Relaxed structures: La2SeSTe4

In La2SeSTe4, a fraction x of the Se atoms was replaced by Mo. Every composition used one cell of 16 atoms with 2 of these sites, and the atoms and the lattice relaxed.

La2SeSTe4 (Pm), relaxed in rev-vdW-DF2 (VASP):
{"group": "Pm", "cell": {"a": 4.279, "b": 4.302, "c": 12.839, "beta": 99.59}, "sites": [["La", "1a", 0.0017, 0, 0.0037], ["La", "1b", 0.3615, 0.5, 0.7228], ["S", "1b", 0.4773, 0.5, 0.9547], ["Se", "1a", 0.8843, 0, 0.7685], ["Te", "1a", 0.2544, 0, 0.5086], ["Te", "1a", 0.6079, 0, 0.2159], ["Te", "1b", 0.1078, 0.5, 0.2158], ["Te", "1b", 0.7544, 0.5, 0.5086]]}

La2MoSTe4 (Pm), relaxed in rev-vdW-DF2 (VASP):
{"group": "Pm", "cell": {"a": 4.403, "b": 4.382, "c": 12.166, "beta": 100.41}, "sites": [["La", "1a", 0.9948, 0, 0.9893], ["La", "1b", 0.6296, 0.5, 0.2593], ["Mo", "1a", 0.1665, 0, 0.3334], ["S", "1b", 0.5146, 0.5, 0.0291], ["Te", "1a", 0.3854, 0, 0.7704], ["Te", "1a", 0.7369, 0, 0.4741], ["Te", "1b", 0.2369, 0.5, 0.4742], ["Te", "1b", 0.886, 0.5, 0.7716]]}
